Mg7BeSe8 (P3m1)

This crystal was built from MgSe (P63mc) by replacing 12.5% of the Mg by Be in an ordered pattern.

We optimised the atoms and lattice with plane-wave r2SCAN in VASP, keeping the symmetry. We then ran the hybrid HSE06 (VASP) on the result.

Computing times, on virtual CPUs of a shared Intel Xeon server
Method | k-points | One run
r2SCAN (VASP) | 4×4×4 | 7 min on 1 CPU
mBEEF (VASP) | 4×4×4 | 6.3 min on 1 CPU
r2SCANh (VASP) | 2×2×2 | 3.2 min on 2 CPUs
HSE06 (VASP) | 2×2×2 | 3.3 min on 2 CPUs
One run is the wall time to compute the 16-atom cell from scratch, at fixed geometry with those k-points, plus any analysis of its bands, orbitals and charges, which differs between methods.

For the thermal conductivity, force constants were fitted to randomly displaced supercells, with k-meshes of their own, for the phonons' Boltzmann equation with three-phonon, four-phonon and isotope scattering. The crystal is perfect, ordered and at its 0 K volume, and conduction and scattering by electrons are left out. With r2SCAN or PBEsol, half of about 90 measured crystals came within a fifth and nine in ten within a factor of 2, not counting the softest and most anharmonic, for which no value is given. Where no program gave Born charges under r2SCAN, PBEsol's were used, which in eleven tests changed a value by up to 4%. A random alloy can conduct several times less than an ordered one, and tens of times less if its masses differ widely. A learned potential lacks long-range dipole forces, and is typically 10 to 25% from DFT.

Trigonal, P3m1 (No. 156), with a = 8.294 Å, c = 6.696 Å
Be 1a (0, 0, 0.002)
Mg 3d (0.5008, 0.0016, 0.999), 3d (0.3233, 0.1617, 0.501), 1b (1/3, 2/3, 0.498)
Se 1a (0, 0, 0.340), 3d (0.5018, 0.0036, 0.382), 3d (0.3045, 0.1523, 0.887), 1b (1/3, 2/3, 0.879)

Property | r2SCAN | HSE06
Band gap (eV) | 3.37 | 3.69
Formation energy (eV/atom) | −1.382 | n/a
Volume per atom (Å³) | 24.93 | n/a
Mean lattice thermal conductivity at 300 K (W/(m K)) | 13.9 | n/a

In r2SCAN the gap is direct in this ordered cell; the valence edge is mainly Se p; the conduction edge is mainly Se s and Mg s. The machine-learned potential PET-OMat-S+D3(BJ) disagrees on the mean lattice thermal conductivity at 300 K, giving 8.0 W/(m K). PBEsol in the program VASP disagrees on the mean lattice thermal conductivity at 300 K, giving 8.7 W/(m K).

At 0 K, r2SCAN finds no imaginary vibration at the zone centre. Its r2SCAN energy of mixing from MgSe and BeSe in the P63mc structure is +25 meV/atom.